Relaxed structures: B3NP2

Biaxial strain was applied to B3NP2 in the (100) plane. Positive strain is tensile. Indices refer to the conventional cell of the ordered crystal (Imm2). The atoms and the rest of the lattice relaxed, so that the only stress is the imposed one.

B3NP2 (Imm2), +1% biaxial strain in the (100) plane, relaxed in PBEsol (VASP):
{"group": "Imm2", "cell": {"a": 2.984, "b": 9.102, "c": 4.277}, "sites": [["B", "2a", 0, 0, 0.0539], ["B", "4d", 0, 0.3564, 0.9684], ["N", "2b", 0, 0.5, 0.7585], ["P", "4d", 0, 0.1639, 0.7504]]}

B3NP2 (Imm2), +2% biaxial strain in the (100) plane, relaxed in PBEsol (VASP):
{"group": "Imm2", "cell": {"a": 2.978, "b": 9.192, "c": 4.319}, "sites": [["B", "2a", 0, 0, 0.0536], ["B", "4d", 0, 0.3565, 0.9681], ["N", "2b", 0, 0.5, 0.7593], ["P", "4d", 0, 0.1639, 0.7505]]}

B3NP2 (Imm2), +3% biaxial strain in the (100) plane, relaxed in PBEsol (VASP):
{"group": "Imm2", "cell": {"a": 2.972, "b": 9.282, "c": 4.362}, "sites": [["B", "2a", 0, 0, 0.0533], ["B", "4d", 0, 0.3566, 0.968], ["N", "2b", 0, 0.5, 0.7599], ["P", "4d", 0, 0.1638, 0.7504]]}

B3NP2 (Imm2), +3% biaxial strain in the (100) plane, other dimensions held, relaxed in PBEsol (VASP):
{"group": "Imm2", "cell": {"a": 2.992, "b": 9.282, "c": 4.362}, "sites": [["B", "2a", 0, 0, 0.947], ["B", "4d", 0, 0.3566, 0.0317], ["N", "2b", 0, 0.5, 0.2398], ["P", "4d", 0, 0.1638, 0.2499]]}
